Relaxed structures: Mg3ZnO4

In Mg3ZnO4, one Mg atom in 12 was replaced by Cu, Ga or In. All runs used one cell of 32 atoms, in which the atoms and the lattice relaxed.

Cu substituting for Mg in Mg3ZnO4 (Pm-3m), 1 in 12, spin-polarized, relaxed in r2SCAN:
{"group": "I4/mmm", "cell": {"a": 8.489, "c": 8.372}, "sites": [["Cu", "2b", 0, 0, 0.5], ["Mg", "2a", 0, 0, 0], ["Mg", "4c", 0, 0.5, 0], ["Mg", "16n", 0, 0.2507, 0.2518], ["O", "4d", 0, 0.5, 0.25], ["O", "4e", 0, 0, 0.2581], ["O", "8f", 0.25, 0.25, 0.25], ["O", "8i", 0, 0.2468, 0], ["O", "8j", 0, 0.2573, 0.5], ["Zn", "8h", 0.2497, 0.2497, 0.5]]}

Cu substituting for Mg in Mg3ZnO4 (Pm-3m), 1 in 12, spin-polarized, relaxed in PBEsol:
{"group": "I4/mmm", "cell": {"a": 8.5, "c": 8.38}, "sites": [["Cu", "2b", 0, 0, 0.5], ["Mg", "2a", 0, 0, 0], ["Mg", "4c", 0, 0.5, 0], ["Mg", "16n", 0, 0.2505, 0.252], ["O", "4d", 0, 0.5, 0.25], ["O", "4e", 0, 0, 0.2585], ["O", "8f", 0.25, 0.25, 0.25], ["O", "8i", 0, 0.2467, 0], ["O", "8j", 0, 0.2574, 0.5], ["Zn", "8h", 0.2495, 0.2495, 0.5]]}

Ga substituting for Mg in Mg3ZnO4 (Pm-3m), 1 in 12, spin-polarized, relaxed in r2SCAN:
{"group": "I4/mmm", "cell": {"a": 8.505, "c": 8.497}, "sites": [["Ga", "2b", 0, 0, 0.5], ["Mg", "2a", 0, 0, 0], ["Mg", "4c", 0, 0.5, 0], ["Mg", "16n", 0, 0.2511, 0.2491], ["O", "4d", 0, 0.5, 0.25], ["O", "4e", 0, 0, 0.2489], ["O", "8f", 0.25, 0.25, 0.25], ["O", "8i", 0, 0.25, 0], ["O", "8j", 0, 0.2499, 0.5], ["Zn", "8h", 0.2483, 0.2483, 0]]}

Ga substituting for Mg in Mg3ZnO4 (Pm-3m), 1 in 12, spin-polarized, relaxed in PBEsol:
{"group": "I4/mmm", "cell": {"a": 8.518, "c": 8.509}, "sites": [["Ga", "2b", 0, 0, 0.5], ["Mg", "2a", 0, 0, 0], ["Mg", "4c", 0, 0.5, 0], ["Mg", "16n", 0, 0.2509, 0.2493], ["O", "4d", 0, 0.5, 0.25], ["O", "4e", 0, 0, 0.252], ["O", "8f", 0.25, 0.25, 0.25], ["O", "8i", 0, 0.2502, 0], ["O", "8j", 0, 0.2453, 0.5], ["Zn", "8h", 0.2481, 0.2481, 0]]}

In substituting for Mg in Mg3ZnO4 (Pm-3m), 1 in 12, spin-polarized, relaxed in r2SCAN:
{"group": "I4/mmm", "cell": {"a": 8.569, "c": 8.568}, "sites": [["In", "2b", 0, 0, 0.5], ["Mg", "2a", 0, 0, 0], ["Mg", "4c", 0, 0.5, 0], ["Mg", "16n", 0, 0.2535, 0.2466], ["O", "4d", 0, 0.5, 0.25], ["O", "4e", 0, 0, 0.2408], ["O", "8f", 0.25, 0.25, 0.25], ["O", "8i", 0, 0.2501, 0], ["O", "8j", 0, 0.2592, 0.5], ["Zn", "8h", 0.2465, 0.2465, 0]]}

In substituting for Mg in Mg3ZnO4 (Pm-3m), 1 in 12, spin-polarized, relaxed in PBEsol:
{"group": "I4/mmm", "cell": {"a": 8.579, "c": 8.576}, "sites": [["In", "2b", 0, 0, 0.5], ["Mg", "2a", 0, 0, 0], ["Mg", "4c", 0, 0.5, 0], ["Mg", "16n", 0, 0.2534, 0.2468], ["O", "4d", 0, 0.5, 0.25], ["O", "4e", 0, 0, 0.2418], ["O", "8f", 0.25, 0.25, 0.25], ["O", "8i", 0, 0.2501, 0], ["O", "8j", 0, 0.2579, 0.5], ["Zn", "8h", 0.2463, 0.2463, 0]]}
